Relaxed structures: Nb2Mo2CN2

In Nb2Mo2CN2, every Mo atom was replaced by Ti, Ru or Ta. Each began in the structure of Nb2Mo2CN2, and the atoms and the lattice relaxed within its symmetry.

Nb2Mo2CN2 (Imm2), relaxed in LDA (VASP):
{"group": "Imm2", "cell": {"a": 4.306, "b": 4.342, "c": 8.441}, "sites": [["C", "2a", 0, 0, 0.0042], ["Mo", "2a", 0, 0, 0.2551], ["Mo", "2b", 0, 0.5, 0.4966], ["N", "2b", 0, 0.5, 0.2514], ["N", "2b", 0, 0.5, 0.7451], ["Nb", "2a", 0, 0, 0.75], ["Nb", "2b", 0, 0.5, 0.9976]]}

Nb2Mo2CN2 (Imm2), relaxed in SG4 (VASP):
{"group": "Imm2", "cell": {"a": 4.313, "b": 4.338, "c": 8.442}, "sites": [["C", "2a", 0, 0, 0.0029], ["Mo", "2a", 0, 0, 0.2547], ["Mo", "2b", 0, 0.5, 0.497], ["N", "2b", 0, 0.5, 0.2503], ["N", "2b", 0, 0.5, 0.7471], ["Nb", "2a", 0, 0, 0.7501], ["Nb", "2b", 0, 0.5, 0.9979]]}

Nb2Mo2CN2 (Imm2), relaxed in HSE03 (our DFT code):
{"group": "Imm2", "cell": {"a": 4.316, "b": 4.347, "c": 8.444}, "sites": [["C", "2a", 0, 0, 0.0042], ["Mo", "2a", 0, 0, 0.2616], ["Mo", "2b", 0, 0.5, 0.495], ["N", "2b", 0, 0.5, 0.2486], ["N", "2b", 0, 0.5, 0.7455], ["Nb", "2a", 0, 0, 0.7487], ["Nb", "2b", 0, 0.5, 0.9964]]}

Nb2Ti2CN2 (Imm2), relaxed in SG4 (VASP):
{"group": "Imm2", "cell": {"a": 4.269, "b": 4.325, "c": 8.618}, "sites": [["C", "2a", 0, 0, 0.0037], ["N", "2b", 0, 0.5, 0.2529], ["N", "2b", 0, 0.5, 0.7464], ["Nb", "2a", 0, 0, 0.7618], ["Nb", "2b", 0, 0.5, 0.9999], ["Ti", "2a", 0, 0, 0.2354], ["Ti", "2b", 0, 0.5, 0.4999]]}

Nb2Ti2CN2 (Imm2), relaxed in HSE03 (our DFT code):
{"group": "Imm2", "cell": {"a": 4.273, "b": 4.346, "c": 8.636}, "sites": [["C", "2a", 0, 0, 0.0046], ["N", "2b", 0, 0.5, 0.2534], ["N", "2b", 0, 0.5, 0.7455], ["Nb", "2a", 0, 0, 0.7631], ["Nb", "2b", 0, 0.5, 0.9998], ["Ti", "2a", 0, 0, 0.2338], ["Ti", "2b", 0, 0.5, 0.4998]]}

Nb2Ru2CN2 (Imm2), unstable to distortion according to a learned potential, relaxed in SG4 (VASP):
{"group": "Imm2", "cell": {"a": 4.265, "b": 4.33, "c": 8.356}, "sites": [["C", "2a", 0, 0, 0.0068], ["N", "2b", 0, 0.5, 0.2447], ["N", "2b", 0, 0.5, 0.7407], ["Nb", "2a", 0, 0, 0.7567], ["Nb", "2b", 0, 0.5, 0.9964], ["Ru", "2a", 0, 0, 0.2642], ["Ru", "2b", 0, 0.5, 0.4905]]}

Nb2Ru2CN2 (Imm2), unstable to distortion according to a learned potential, relaxed in r2SCAN+SOC (our DFT code):
{"group": "Imm2", "cell": {"a": 4.299, "b": 4.364, "c": 8.429}, "sites": [["C", "2a", 0, 0, 0.0042], ["N", "2b", 0, 0.5, 0.2431], ["N", "2b", 0, 0.5, 0.7413], ["Nb", "2a", 0, 0, 0.7562], ["Nb", "2b", 0, 0.5, 0.9964], ["Ru", "2a", 0, 0, 0.2671], ["Ru", "2b", 0, 0.5, 0.4918]]}

Nb2Ru2CN2 (Imm2), unstable to distortion according to a learned potential, relaxed in HSE03 (our DFT code):
{"group": "Imm2", "cell": {"a": 4.266, "b": 4.337, "c": 8.402}, "sites": [["C", "2a", 0, 0, 0.0042], ["N", "2b", 0, 0.5, 0.2424], ["N", "2b", 0, 0.5, 0.7404], ["Nb", "2a", 0, 0, 0.7585], ["Nb", "2b", 0, 0.5, 0.9974], ["Ru", "2a", 0, 0, 0.2657], ["Ru", "2b", 0, 0.5, 0.4914]]}

Nb2Ta2CN2 (Imm2), relaxed in PBEsol (our DFT code):
{"group": "Imm2", "cell": {"a": 4.376, "b": 4.393, "c": 8.636}, "sites": [["C", "2a", 0, 0, 0.0018], ["N", "2b", 0, 0.5, 0.2506], ["N", "2b", 0, 0.5, 0.7474], ["Nb", "2a", 0, 0, 0.7559], ["Nb", "2b", 0, 0.5, 0.9995], ["Ta", "2a", 0, 0, 0.2453], ["Ta", "2b", 0, 0.5, 0.4995]]}

Nb2Ta2CN2 (Imm2), relaxed in LDA (VASP):
{"group": "Imm2", "cell": {"a": 4.368, "b": 4.39, "c": 8.625}, "sites": [["C", "2a", 0, 0, 0.0026], ["N", "2b", 0, 0.5, 0.2514], ["N", "2b", 0, 0.5, 0.7462], ["Nb", "2a", 0, 0, 0.7557], ["Nb", "2b", 0, 0.5, 0.9994], ["Ta", "2a", 0, 0, 0.2454], ["Ta", "2b", 0, 0.5, 0.4994]]}

Nb2Ta2CN2 (Imm2), relaxed in SG4 (VASP):
{"group": "Imm2", "cell": {"a": 4.375, "b": 4.389, "c": 8.632}, "sites": [["C", "2a", 0, 0, 0.0015], ["N", "2b", 0, 0.5, 0.2503], ["N", "2b", 0, 0.5, 0.7478], ["Nb", "2a", 0, 0, 0.7558], ["Nb", "2b", 0, 0.5, 0.9996], ["Ta", "2a", 0, 0, 0.2455], ["Ta", "2b", 0, 0.5, 0.4995]]}

Nb2Ta2CN2 (Imm2), relaxed in r2SCAN+SOC (our DFT code):
{"group": "Imm2", "cell": {"a": 4.401, "b": 4.425, "c": 8.664}, "sites": [["C", "2a", 0, 0, 0.0024], ["N", "2b", 0, 0.5, 0.251], ["N", "2b", 0, 0.5, 0.7466], ["Nb", "2a", 0, 0, 0.7544], ["Nb", "2b", 0, 0.5, 0.9994], ["Ta", "2a", 0, 0, 0.2467], ["Ta", "2b", 0, 0.5, 0.4994]]}

Nb2Ta2CN2 (Imm2), relaxed in HSE03 (our DFT code):
{"group": "Imm2", "cell": {"a": 4.386, "b": 4.406, "c": 8.639}, "sites": [["C", "2a", 0, 0, 0.0019], ["N", "2b", 0, 0.5, 0.2508], ["N", "2b", 0, 0.5, 0.7471], ["Nb", "2a", 0, 0, 0.7559], ["Nb", "2b", 0, 0.5, 0.9995], ["Ta", "2a", 0, 0, 0.2454], ["Ta", "2b", 0, 0.5, 0.4995]]}

Nb2Ta2CN2 (Imm2), relaxed in HSE06 (our DFT code):
{"group": "Imm2", "cell": {"a": 4.383, "b": 4.404, "c": 8.633}, "sites": [["C", "2a", 0, 0, 0.0019], ["N", "2b", 0, 0.5, 0.2509], ["N", "2b", 0, 0.5, 0.747], ["Nb", "2a", 0, 0, 0.7558], ["Nb", "2b", 0, 0.5, 0.9995], ["Ta", "2a", 0, 0, 0.2455], ["Ta", "2b", 0, 0.5, 0.4995]]}

Nb2Ti2CN2 (Imm2), held on the lattice of Nb2Mo2CN2, relaxed in SG4 (VASP):
{"group": "Imm2", "cell": {"a": 4.313, "b": 4.338, "c": 8.443}, "sites": [["C", "2a", 0, 0, 0.0038], ["N", "2b", 0, 0.5, 0.2536], ["N", "2b", 0, 0.5, 0.7457], ["Nb", "2a", 0, 0, 0.7587], ["Nb", "2b", 0, 0.5, 0.0001], ["Ti", "2a", 0, 0, 0.2382], ["Ti", "2b", 0, 0.5, 0.4999]]}

Nb2Ti2CN2 (Imm2), held on the lattice of Nb2Mo2CN2, relaxed in r2SCAN+SOC (our DFT code):
{"group": "Imm2", "cell": {"a": 4.337, "b": 4.37, "c": 8.522}, "sites": [["C", "2a", 0, 0, 0.004], ["N", "2b", 0, 0.5, 0.2541], ["N", "2b", 0, 0.5, 0.7456], ["Nb", "2a", 0, 0, 0.7593], ["Nb", "2b", 0, 0.5, 0.0002], ["Ti", "2a", 0, 0, 0.2369], ["Ti", "2b", 0, 0.5, 0.5]]}

Nb2Ti2CN2 (Imm2), held on the lattice of Nb2Mo2CN2, relaxed in HSE03 (our DFT code):
{"group": "Imm2", "cell": {"a": 4.314, "b": 4.346, "c": 8.453}, "sites": [["C", "2a", 0, 0, 0.0046], ["N", "2b", 0, 0.5, 0.2542], ["N", "2b", 0, 0.5, 0.745], ["Nb", "2a", 0, 0, 0.7596], ["Nb", "2b", 0, 0.5, 0.0002], ["Ti", "2a", 0, 0, 0.2366], ["Ti", "2b", 0, 0.5, 0.4999]]}
